Relaxed structures: GeBiSbS4

In GeBiSbS4, every Bi atom was replaced by Sc, Ga, Y or In. Each began in the structure of GeBiSbS4, and the atoms and the lattice relaxed within its symmetry.

GeBiSbS4 (I-4m2), unstable to distortion according to a learned potential, relaxed in PBE (GPAW):
{"group": "I-4m2", "cell": {"a": 5.562, "c": 10.942}, "sites": [["Bi", "2d", 0, 0.5, 0.75], ["Ge", "2a", 0, 0, 0], ["S", "4e", 0, 0, 0.2495], ["S", "4f", 0, 0.5, 0.0061], ["Sb", "2b", 0, 0, 0.5]]}

GeYSbS4 (I-4m2), held on the lattice of GeBiSbS4, relaxed in PBE (GPAW):
{"group": "I-4m2", "cell": {"a": 5.561, "c": 10.939}, "sites": [["Ge", "2a", 0, 0, 0], ["S", "4e", 0, 0, 0.2496], ["S", "4f", 0, 0.5, 0.5013], ["Sb", "2b", 0, 0, 0.5], ["Y", "2d", 0, 0.5, 0.75]]}
